Computed properties of ZnGa6SnN8 (P-42m)

ZnGa6SnN8 was derived from ZnAl6SnN8 (P-42m; itself made from GaAl3N4 by substitution) by replacing Al by Ga.

Our DFT code relaxed the cell in r2SCAN, with our DFT code's soft PAW datasets, plane waves to 500 eV, Gaussian smearing of 0.02 eV. That geometry also served for the hybrid HSE06 (VASP). A copy was also relaxed with PBEsol (our DFT code).

Computing times, on virtual CPUs of a shared AMD EPYC server
Method | k-points | One run
r2SCAN (our DFT code) | 6×6×3 | 93 s on 1 CPU
PBEsol (our DFT code) | 6×6×3 | 34 s on 1 CPU
mBJ (VASP) | 6×6×3 | not given
TASK (VASP) | 6×6×3 | not given
HSE06 (VASP) | 3×3×2 | not given
HISS (our DFT code) | 3×3×2 | 96 s on 1 CPU
One run is the wall time to compute the 16-atom cell from scratch, at fixed geometry with those k-points, plus any analysis of its bands, orbitals and charges, which differs between methods.

For the thermal conductivity, force constants were fitted to randomly displaced supercells, with k-meshes of their own, for the phonons' Boltzmann equation with three-phonon, four-phonon and isotope scattering. The crystal is perfect, ordered and at its 0 K volume, and conduction and scattering by electrons are left out. With r2SCAN or PBEsol, half of about 90 measured crystals came within a fifth and nine in ten within a factor of 2, not counting the softest and most anharmonic, for which no value is given. A learned potential lacks long-range dipole forces, and is typically 10 to 25% from DFT.

The crystal is tetragonal, P-42m (No. 111), with a = 4.579 Å, c = 9.088 Å. Its sites are N 4n (0.257, 0.257, 0.373), 4n (0.259, 0.741, 0.130); Ga 4m (0, 1/2, 0.262), 1d (1/2, 1/2, 0), 1b (1/2, 1/2, 1/2); Zn 1c (0, 0, 1/2); Sn 1a (0, 0, 0).

At 0 K, r2SCAN finds no imaginary vibration at the zone centre.

Property | Method and value
Band gap (eV) | r2SCAN gives 1.28, HSE06 gives 2.14, PBEsol gives 0.88
Formation energy (eV/atom) | r2SCAN gives −0.463, PBEsol gives −0.409
Volume per atom (Å³) | r2SCAN gives 11.91, PBEsol gives 11.89
Mean lattice thermal conductivity at 300 K (W/(m K)) | r2SCAN gives 67.2

In r2SCAN the gap is direct; the valence edge is mainly N p; the conduction edge is mainly N s and Ga s. The hybrid HISS in our DFT code disagrees on the band gap, giving 2.89 eV.